Relaxed structures: RbSnCl3

Films of RbSnCl3 were cut with (001) or (100) faces. Each has the bulk's composition, and bare surfaces. Indices refer to the conventional cell of the ordered crystal (P21/m). The in-plane lattice was held at the bulk's, and all atoms relaxed.

RbSnCl3 (P21/m), relaxed in OFR2 (VASP):
{"group": "P2_1/m", "cell": {"a": 5.752, "b": 7.018, "c": 7.989, "beta": 106.06}, "sites": [["Cl", "2e", 0.1446, 0.75, 0.1218], ["Cl", "4f", 0.3106, 0.5044, 0.6687], ["Rb", "2e", 0.1742, 0.25, 0.3045], ["Sn", "2e", 0.4198, 0.25, 0.8933]]}

RbSnCl3 (P21/m), relaxed in LDA (SIESTA):
{"group": "P2_1/m", "cell": {"a": 5.57, "b": 7.09, "c": 7.67, "beta": 107.61}, "sites": [["Cl", "2e", 0.116, 0.75, 0.1173], ["Cl", "4f", 0.3192, 0.512, 0.6793], ["Rb", "2e", 0.176, 0.25, 0.3214], ["Sn", "2e", 0.4299, 0.25, 0.9179]]}

The (001) surface of RbSnCl3 (P21/m), 7.8 Å film, relaxed in HSE06 (our DFT code):
10
Lattice="5.9074 0 0 0 7.3643 0 0 0 19.2848" pbc="T T F"
Sn 2.919 1.841 6.399
Cl 5.411 1.841 6.646
Cl 2.685 0.01 8.108
Cl 2.685 3.673 8.108
Rb 5.639 5.523 8.35
Rb 2.714 1.841 10.935
Cl 5.668 3.692 11.177
Cl 5.668 7.355 11.177
Cl 2.942 5.523 12.638
Sn 5.434 5.523 12.886

The (001) surface of RbSnCl3 (P21/m), 7.8 Å film, relaxed in PBEsol (our DFT code):
10
Lattice="5.7126 0 0 0 7.2245 0 0 0 19.2848" pbc="T T F"
Sn 2.781 1.806 6.461
Cl 5.311 1.806 6.704
Cl 2.59 3.634 8.171
Cl 2.59 7.203 8.171
Rb 5.448 5.418 8.358
Rb 2.629 1.806 10.927
Cl 5.488 0.022 11.114
Cl 5.488 3.591 11.114
Cl 2.767 5.418 12.58
Sn 5.297 5.418 12.823

The (001) surface of RbSnCl3 (P21/m), 7.8 Å film, relaxed in r2SCAN (our DFT code):
10
Lattice="5.8757 0 0 0 7.1758 0 0 0 19.2848" pbc="T T F"
Sn 2.953 1.794 6.473
Cl 5.44 1.794 6.865
Cl 2.659 3.612 8.17
Cl 2.659 7.152 8.17
Rb 5.602 5.382 8.319
Rb 2.706 1.794 10.966
Cl 5.649 0.024 11.114
Cl 5.649 3.564 11.114
Cl 2.869 5.382 12.42
Sn 5.356 5.382 12.812

The (001) surface of RbSnCl3 (P21/m), 7.8 Å film, relaxed in OFR2 (VASP):
10
Lattice="5.7525 0 0 0 7.0181 0 0 0 19.2848" pbc="T T F"
Sn 2.905 1.755 6.53
Cl 5.401 1.755 6.928
Cl 2.632 3.552 8.235
Cl 2.632 6.976 8.235
Rb 5.512 5.264 8.305
Cl 5.503 0.042 11.05
Rb 2.622 1.755 10.98
Cl 5.503 3.467 11.05
Cl 2.733 5.264 12.357
Sn 5.229 5.264 12.755

The (001) surface of RbSnCl3 (P21/m), 7.8 Å film, relaxed in LDA (SIESTA):
10
Lattice="5.5673 0 0 0 7.1036 0 0 0 19.2848" pbc="T T F"
Sn 2.701 1.776 6.677
Cl 5.289 1.776 7.134
Rb 5.319 5.328 8.338
Cl 2.532 3.64 8.354
Cl 2.532 7.015 8.354
Cl 5.34 0.088 10.931
Rb 2.553 1.776 10.947
Cl 5.34 3.464 10.931
Cl 2.583 5.328 12.151
Sn 5.171 5.328 12.608

The (100) surface of RbSnCl3 (P21/m), 10.9 Å film, relaxed in HSE06 (our DFT code):
20
Lattice="7.3643 0 0 0 8.518 0 0 0 22.5299" pbc="T T F"
Cl 1.841 7.269 6.489
Rb 5.523 6.063 7.008
Cl 3.73 3.348 7.438
Cl 7.317 3.348 7.438
Sn 5.523 1.728 7.984
Sn 1.841 8.427 8.675
Cl 0.032 6.935 9.578
Cl 3.65 6.935 9.578
Rb 1.841 4.071 10.243
Cl 5.523 2.282 10.402
Cl 1.841 1.178 12.128
Rb 5.523 7.907 12.287
Cl 3.714 5.043 12.952
Cl 7.333 5.043 12.952
Sn 5.523 3.551 13.855
Sn 1.841 1.732 14.546
Cl 0.048 0.112 15.092
Cl 3.635 0.112 15.092
Rb 1.841 5.915 15.522
Cl 5.523 4.709 16.041

The (100) surface of RbSnCl3 (P21/m), 10.9 Å film, relaxed in PBEsol (our DFT code):
20
Lattice="7.2245 0 0 0 8.157 0 0 0 22.5299" pbc="T T F"
Cl 1.806 7.028 6.559
Rb 5.418 5.774 7.078
Cl 3.621 3.118 7.499
Cl 7.216 3.118 7.499
Sn 5.418 1.521 8.144
Sn 1.806 0.047 8.739
Cl 3.624 6.688 9.62
Cl 7.213 6.688 9.62
Rb 1.806 3.926 10.224
Cl 5.418 2.239 10.522
Cl 1.806 1.074 12.008
Rb 5.418 7.544 12.306
Cl 0.012 4.782 12.909
Cl 3.6 4.782 12.909
Sn 5.418 3.266 13.791
Sn 1.806 1.792 14.386
Cl 0.009 0.195 15.031
Cl 3.604 0.195 15.031
Rb 1.806 5.697 15.452
Cl 5.418 4.442 15.971

The (100) surface of RbSnCl3 (P21/m), 10.9 Å film, relaxed in r2SCAN (our DFT code):
20
Lattice="7.1758 0 0 0 8.2201 0 0 0 22.5299" pbc="T T F"
Cl 1.794 7.082 6.547
Rb 5.382 5.957 6.956
Cl 3.591 3.26 7.35
Cl 7.172 3.26 7.35
Sn 5.382 1.658 7.94
Sn 1.794 8.211 8.758
Cl 3.593 6.697 9.621
Cl 7.17 6.697 9.621
Rb 1.794 3.87 10.209
Cl 5.382 2.303 10.347
Cl 1.794 1.036 12.183
Rb 5.382 7.689 12.321
Cl 0.006 4.862 12.909
Cl 3.582 4.862 12.909
Sn 5.382 3.348 13.772
Sn 1.794 1.681 14.589
Cl 0.003 0.079 15.18
Cl 3.584 0.079 15.18
Rb 1.794 5.602 15.574
Cl 5.382 4.477 15.983

The (100) surface of RbSnCl3 (P21/m), 10.9 Å film, relaxed in OFR2 (VASP):
20
Lattice="7.0181 0 0 0 7.9884 0 0 0 22.5299" pbc="T T F"
Cl 1.755 6.9 6.586
Rb 5.264 5.835 6.969
Cl 0.025 3.194 7.377
Cl 3.485 3.194 7.377
Sn 5.264 1.606 8.012
Sn 1.755 0.049 8.786
Cl 3.538 6.513 9.641
Cl 6.989 6.513 9.641
Rb 1.755 3.749 10.222
Cl 5.264 2.327 10.392
Cl 1.755 0.918 12.138
Rb 5.264 7.484 12.308
Cl 0.029 4.72 12.889
Cl 3.48 4.72 12.889
Sn 5.264 3.196 13.744
Sn 1.755 1.638 14.517
Cl 3.534 0.051 15.153
Cl 6.994 0.051 15.153
Rb 1.755 5.398 15.561
Cl 5.264 4.333 15.944

The (100) surface of RbSnCl3 (P21/m), 10.9 Å film, relaxed in LDA (SIESTA):
20
Lattice="7.1036 0 0 0 7.6689 0 0 0 22.5299" pbc="T T F"
Cl 1.776 6.126 6.834
Rb 5.328 5.22 7.277
Cl 0.058 2.689 7.531
Cl 3.494 2.689 7.531
Sn 5.328 1.124 8.331
Sn 1.776 0.048 8.771
Cl 3.655 6.287 9.784
Cl 7 6.287 9.784
Rb 1.776 3.675 10.111
Cl 5.328 2.182 10.603
Cl 1.776 0.933 11.927
Rb 5.328 7.109 12.418
Cl 0.103 4.497 12.746
Cl 3.449 4.497 12.746
Sn 5.328 3.067 13.759
Sn 1.776 1.991 14.199
Cl 3.61 0.426 14.999
Cl 7.045 0.426 14.999
Rb 1.776 5.563 15.253
Cl 5.328 4.658 15.696
